Relaxed structures from a DFT study of Mo on Hf's site in HfO2 (P21/c)

They can include metastable forms, forms that only their symmetry keeps from distorting, and reference structures, such as a clean host or a free molecule. Many lattices were held, and may come from another functional.

A supercell with the defect (23 Hf, 1 Mo and 48 O atoms, charge +2), relaxed in r2SCAN:
72
Lattice="5.95 -5.1583 -5.2013 5.95 5.1583 -5.2013 9.3195 0 5.1823" pbc="T T T"
Mo 12.818 0.251 -8.907
O 11.319 1.248 -8.008
O 11.744 -1.309 -7.689
O 13.47 0.807 -7.067
O 8.47 0.882 -6.997
Hf 10.142 -0.257 -6.706
Hf 15.254 -0.205 -6.698
Hf 7.298 2.346 -6.29
O 8.963 -1.741 -5.958
O 14.078 -1.715 -6.04
O 8.976 3.459 -5.987
O 15.875 1.245 -5.324
O 10.78 1.273 -5.347
O 6.204 -1.247 -5.095
O 11.281 -1.248 -5.087
O 16.387 -1.244 -5.114
O 6.249 4.036 -4.963
O 8.012 1.725 -4.381
O 13.112 1.696 -4.437
O 7.943 -3.548 -4.328
Hf 9.738 2.755 -4.153
Hf 14.805 -2.363 -4.144
Hf 9.776 -2.343 -4.098
Hf 14.813 2.791 -4.117
Hf 6.841 0.211 -3.678
Hf 11.95 0.219 -3.689
Hf 17.025 0.211 -3.7
O 8.393 4.35 -3.454
O 8.536 -0.907 -3.403
O 13.654 -0.858 -3.416
O 18.718 -0.894 -3.38
O 10.319 -3.841 -2.72
O 5.274 1.326 -2.703
O 10.373 1.315 -2.732
O 15.474 1.322 -2.727
O 5.74 -1.36 -2.5
O 10.868 -1.337 -2.501
O 15.956 -1.327 -2.513
O 10.762 3.832 -2.528
O 12.642 -4.299 -1.815
O 7.576 0.842 -1.794
O 2.474 0.881 -1.775
O 12.679 0.881 -1.81
Hf 4.19 -0.204 -1.522
Hf 9.297 -0.217 -1.523
Hf 14.386 -0.194 -1.536
Hf 6.417 -2.765 -1.082
Hf 11.495 -2.79 -1.084
Hf 16.559 -2.767 -1.147
Hf 6.421 2.355 -1.092
Hf 11.503 2.367 -1.088
O 8.137 -1.744 -0.825
O 13.222 -1.717 -0.822
O 13.253 3.447 -0.795
O 15.062 -3.913 -0.107
O 4.821 1.255 -0.104
O 9.943 1.255 -0.128
O 15.041 1.289 -0.125
O 5.347 -1.255 0.097
O 10.421 -1.256 0.117
O 12.253 -3.457 0.785
O 7.138 1.721 0.793
O 12.237 1.719 0.797
Hf 13.935 -2.341 1.046
Hf 13.943 2.787 1.091
Hf 5.968 0.219 1.498
Hf 11.06 0.219 1.513
O 7.673 -0.873 1.784
O 12.766 -0.86 1.782
O 9.48 1.34 2.477
O 9.976 -1.323 2.747
Hf 8.404 -0.198 3.652

A supercell with the defect (47 Hf, 1 Mo and 96 O atoms, charge +2), relaxed in r2SCAN:
144
Lattice="-4.2297 10.3166 -5.1886 -4.2297 -10.3166 -5.1886 -6.8102 0 10.3962" pbc="T T T"
Mo -7.542 0.252 -8.885
O -9.033 1.26 -7.991
O -8.604 -1.292 -7.676
O -6.839 -4.307 -6.962
O -6.888 0.809 -7.039
Hf -10.217 -0.237 -6.69
Hf -7.996 -2.79 -6.255
Hf -8 2.39 -6.249
O -6.274 -1.718 -6.016
O -6.275 3.415 -6.006
O -4.427 -9.079 -5.277
O -4.478 -3.915 -5.298
O -4.491 1.243 -5.301
O -9.559 1.257 -5.334
O -4.46 6.445 -5.292
O -9.073 -1.253 -5.075
O -7.263 -3.429 -4.374
O -7.248 1.7 -4.402
O -7.256 6.888 -4.358
Hf -5.568 -7.501 -4.129
Hf -10.637 -2.366 -4.092
Hf -5.542 -2.374 -4.101
Hf -5.547 2.801 -4.099
Hf -5.555 7.953 -4.076
Hf -3.341 -4.951 -3.67
Hf -8.438 -4.94 -3.668
Hf -8.422 0.206 -3.673
Hf -3.346 0.214 -3.67
Hf -8.435 5.373 -3.657
Hf -3.347 5.378 -3.662
O -6.713 -6.006 -3.41
O -11.814 -0.86 -3.382
O -6.701 -0.86 -3.402
O -6.715 4.3 -3.399
O -10.001 -3.83 -2.683
O -4.895 -3.835 -2.697
O -9.99 1.322 -2.71
O -4.902 1.335 -2.698
O -4.908 6.506 -2.683
O -4.437 -6.522 -2.484
O -9.5 -1.328 -2.479
O -4.397 -1.332 -2.476
O -9.507 3.826 -2.471
O -4.409 3.84 -2.482
O -7.695 -4.297 -1.779
O -2.601 -4.311 -1.776
O -12.794 0.871 -1.752
O -7.689 0.857 -1.785
O -2.604 0.858 -1.782
O -7.7 6.018 -1.77
Hf -5.984 -5.367 -1.507
Hf -11.065 -0.206 -1.512
Hf -5.971 -0.218 -1.507
Hf -5.983 4.947 -1.5
Hf -8.851 -2.786 -1.073
Hf -3.757 -2.793 -1.065
Hf -8.852 2.358 -1.079
Hf -3.784 2.368 -1.077
Hf -8.872 7.521 -1.066
O -7.149 -6.869 -0.794
O -12.237 -1.709 -0.78
O -7.138 -1.719 -0.798
O -1.989 -1.735 -0.791
O -7.145 3.435 -0.799
O -2.035 3.42 -0.822
O -7.148 8.599 -0.794
O -10.448 -3.884 -0.085
O -5.322 -3.908 -0.1
O -5.334 1.249 -0.099
O -10.444 1.258 -0.096
O -10.431 6.403 -0.095
O -5.339 6.408 -0.093
O -9.936 -6.394 0.113
O -4.833 -6.415 0.116
O -4.83 -1.253 0.12
O -9.933 -1.244 0.12
O -9.938 3.906 0.131
O -4.839 3.904 0.114
O -8.127 -8.606 0.819
O -8.124 -3.443 0.818
O -8.137 1.722 0.824
O -3.02 1.71 0.805
O -8.13 6.888 0.828
O -13.226 -3.397 0.853
O -13.275 1.618 0.897
Hf -6.411 -7.527 1.085
Hf -11.479 -2.4 1.065
Hf -6.405 -2.365 1.093
Hf -11.442 2.817 1.113
Hf -6.408 2.791 1.09
Hf -9.281 -4.945 1.526
Hf -9.291 0.215 1.522
Hf -4.205 0.216 1.526
Hf -9.281 5.381 1.523
O -7.586 -6.04 1.818
O -7.591 -0.868 1.803
O -2.485 -0.865 1.806
O -12.822 -0.794 1.758
O -12.683 4.251 1.82
O -7.571 4.305 1.798
O -10.851 -3.836 2.497
O -5.779 -3.836 2.5
O -10.899 1.319 2.494
O -5.769 1.323 2.5
O -10.857 6.473 2.5
O -10.364 -6.494 2.708
O -10.469 -1.328 2.692
O -5.28 -1.327 2.722
O -10.357 3.822 2.711
O -5.269 3.826 2.709
O -10.375 8.982 2.766
O -8.565 -4.316 3.427
O -8.589 0.84 3.423
O -3.436 0.884 3.396
O -8.555 6.019 3.428
Hf -11.932 -5.362 3.683
Hf -6.847 -5.382 3.692
Hf -11.918 -0.207 3.726
Hf -6.849 -0.217 3.692
Hf -6.825 4.939 3.681
Hf -11.922 4.95 3.696
Hf -9.744 -7.925 4.077
Hf -9.728 -2.802 4.127
Hf -9.721 2.366 4.13
Hf -4.632 2.363 4.119
Hf -9.696 7.504 4.12
O -8.027 -6.906 4.444
O -8.02 -1.728 4.394
O -8.007 3.431 4.38
O -6.204 1.253 5.094
O -10.78 -6.423 5.314
O -5.719 -1.252 5.328
O -10.79 -1.249 5.313
O -10.802 3.923 5.313
O -10.734 9.195 5.438
O -8.989 -3.451 6.015
O -9.003 1.734 6.019
Hf -7.274 -2.373 6.288
Hf -7.277 2.799 6.267
Hf -5.065 0.213 6.723
O -8.433 -0.853 6.99
O -8.429 4.324 6.974
O -6.64 1.336 7.692
Hf -7.716 -0.201 8.862

A supercell with the defect (23 Hf, 1 Mo and 48 O atoms, charge +2), relaxed in HSE06:
72
Lattice="5.9533 -5.1465 -5.1997 5.9533 5.1465 -5.1997 9.3196 0 5.1751" pbc="T T T"
Mo 12.829 0.256 -8.908
O 11.343 1.233 -8.021
O 11.734 -1.311 -7.678
O 13.477 0.813 -7.085
O 8.487 0.894 -7.012
Hf 10.146 -0.262 -6.705
Hf 15.253 -0.203 -6.7
Hf 7.308 2.338 -6.29
O 14.073 -1.699 -6.026
O 8.971 3.466 -5.971
O 8.958 -1.729 -5.94
O 10.792 1.273 -5.352
O 15.887 1.244 -5.329
O 6.199 -1.243 -5.095
O 11.276 -1.246 -5.081
O 16.383 -1.242 -5.116
O 6.245 4.041 -4.94
O 13.127 1.678 -4.454
O 8.028 1.703 -4.398
O 7.946 -3.567 -4.334
Hf 9.739 2.749 -4.157
Hf 14.807 -2.357 -4.149
Hf 9.781 -2.337 -4.097
Hf 14.814 2.786 -4.119
Hf 6.847 0.21 -3.678
Hf 11.956 0.22 -3.688
Hf 17.032 0.21 -3.704
O 8.529 -0.923 -3.388
O 13.649 -0.869 -3.404
O 18.711 -0.909 -3.368
O 8.371 4.334 -3.442
O 10.329 -3.833 -2.723
O 5.285 1.315 -2.706
O 10.384 1.311 -2.737
O 15.488 1.317 -2.733
O 5.734 -1.361 -2.5
O 10.863 -1.331 -2.501
O 15.952 -1.322 -2.516
O 10.75 3.826 -2.531
O 12.653 -4.274 -1.833
O 2.484 0.892 -1.788
O 7.588 0.855 -1.812
O 12.693 0.897 -1.829
Hf 4.191 -0.205 -1.526
Hf 9.298 -0.215 -1.527
Hf 14.387 -0.191 -1.543
Hf 16.562 -2.759 -1.157
Hf 6.422 -2.759 -1.083
Hf 11.499 -2.783 -1.085
Hf 6.423 2.348 -1.092
Hf 11.508 2.364 -1.088
O 8.129 -1.725 -0.811
O 13.214 -1.697 -0.811
O 13.249 3.454 -0.782
O 15.077 -3.899 -0.117
O 4.829 1.254 -0.107
O 9.954 1.254 -0.134
O 15.054 1.293 -0.133
O 5.341 -1.254 0.096
O 10.415 -1.254 0.117
O 12.266 -3.465 0.764
O 7.148 1.703 0.777
O 12.249 1.702 0.778
Hf 13.937 -2.337 1.035
Hf 13.946 2.782 1.088
Hf 5.969 0.219 1.496
Hf 11.065 0.219 1.509
O 7.662 -0.885 1.797
O 12.758 -0.875 1.791
O 9.49 1.335 2.468
O 9.968 -1.318 2.747
Hf 8.402 -0.195 3.646

A supercell with the defect (23 Hf, 1 Mo and 48 O atoms, charge +2), relaxed in PBEsol:
72
Lattice="5.9388 -5.1564 -5.1834 5.9388 5.1564 -5.1834 9.2859 0 5.1461" pbc="T T T"
Mo 12.788 0.254 -8.875
O 11.288 1.26 -7.966
O 11.731 -1.3 -7.684
O 13.43 0.787 -7.043
O 8.441 0.865 -6.955
Hf 10.125 -0.257 -6.69
Hf 15.224 -0.211 -6.686
Hf 7.22 -2.775 -6.3
Hf 7.273 2.342 -6.264
O 8.953 -1.756 -5.959
O 14.052 -1.731 -6.045
O 8.965 3.44 -5.987
O 15.829 1.24 -5.308
O 10.749 1.268 -5.322
O 6.197 -1.249 -5.083
O 11.261 -1.246 -5.088
O 16.35 -1.242 -5.116
O 6.242 4.031 -4.965
O 7.981 1.746 -4.35
O 13.07 1.713 -4.417
O 7.921 -3.527 -4.303
Hf 14.773 -2.356 -4.141
Hf 9.753 -2.34 -4.093
Hf 9.717 2.76 -4.145
Hf 14.78 2.795 -4.117
Hf 6.817 0.216 -3.666
Hf 11.911 0.223 -3.685
Hf 16.971 0.217 -3.7
O 8.378 4.361 -3.466
O 8.523 -0.886 -3.415
O 18.678 -0.871 -3.406
O 13.627 -0.839 -3.434
O 10.287 -3.838 -2.711
O 5.256 1.335 -2.686
O 10.338 1.318 -2.721
O 15.422 1.325 -2.722
O 5.733 -1.354 -2.501
O 10.846 -1.338 -2.512
O 15.918 -1.331 -2.527
O 10.74 3.83 -2.537
O 12.598 -4.319 -1.803
O 7.546 0.824 -1.776
O 2.46 0.863 -1.754
O 12.633 0.858 -1.799
Hf 4.185 -0.208 -1.52
Hf 9.276 -0.222 -1.528
Hf 14.35 -0.203 -1.546
Hf 6.391 -2.77 -1.086
Hf 11.457 -2.795 -1.093
Hf 6.397 2.352 -1.093
Hf 11.465 2.36 -1.096
O 8.124 -1.767 -0.852
O 13.196 -1.742 -0.852
O 13.224 3.422 -0.829
O 15.015 -3.924 -0.102
O 4.803 1.252 -0.101
O 9.907 1.252 -0.129
O 14.99 1.278 -0.132
O 5.335 -1.252 0.082
O 10.396 -1.253 0.093
O 12.204 -3.436 0.785
O 7.107 1.74 0.797
O 12.191 1.739 0.796
Hf 13.896 -2.336 1.027
Hf 13.908 2.795 1.065
Hf 5.945 0.224 1.485
Hf 11.019 0.226 1.494
O 7.659 -0.854 1.748
O 12.737 -0.838 1.74
O 9.441 1.341 2.467
O 9.951 -1.325 2.708
Hf 8.383 -0.207 3.626
